Crystal record: In2GaBi3 (P3m1)

This crystal was derived from In2GaSb3 (P3m1; itself made from InSb by substitution) by replacing Sb by Bi.

How was it computed?
VASP relaxed the cell in PBE, with PBE PAW potentials (Ga_d, In_d, Bi_d), a 450 eV cutoff, Gaussian smearing of 0.02 eV. A copy was also relaxed with the machine-learned potential PET-OMAD-S.

Computing times, on virtual CPUs of a shared server
Method | k-points | One run
PBE (VASP) | 6×6×1 | not given
SCAN (GPAW) | 6×6×1 | 24 min on 8 CPUs
PET-OMAD-S | n/a | under 1 s on 1 CPU
One run is the wall time to compute the 12-atom cell from scratch, at fixed geometry with those k-points, plus any analysis of its bands, orbitals and charges, which differs between methods.

What does the calculation predict?
Formation energy (eV/atom): PBE gives 0.022, PET-OMAD-S gives 0.064
Volume per atom (Å³): PBE gives 38.05, PET-OMAD-S gives 35.85
Bulk modulus (GPa): PET-OMAD-S gives 36

It has no band gap in PBE.

What is known of its stability?
At 0 K, PET-OMAD-S finds no imaginary vibration in a supercell of 48 atoms. In PBE it is unstable against its elements.

Where are the atoms?
The crystal is trigonal, P3m1 (No. 156), with a = 4.755 Å, c = 23.324 Å. Its sites are Ga 1a (0, 0, 0.9963), 1b (1/3, 2/3, 0.6682); In 1b (1/3, 2/3, 0.1616), 1c (2/3, 1/3, 0.3341), 1a (0, 0, 0.5061), 1c (2/3, 1/3, 0.8346); Bi 1a (0, 0, 0.1166), 1b (1/3, 2/3, 0.2884), 1c (2/3, 1/3, 0.4607), 1a (0, 0, 0.6334), 1b (1/3, 2/3, 0.7882), 1c (2/3, 1/3, 0.9617).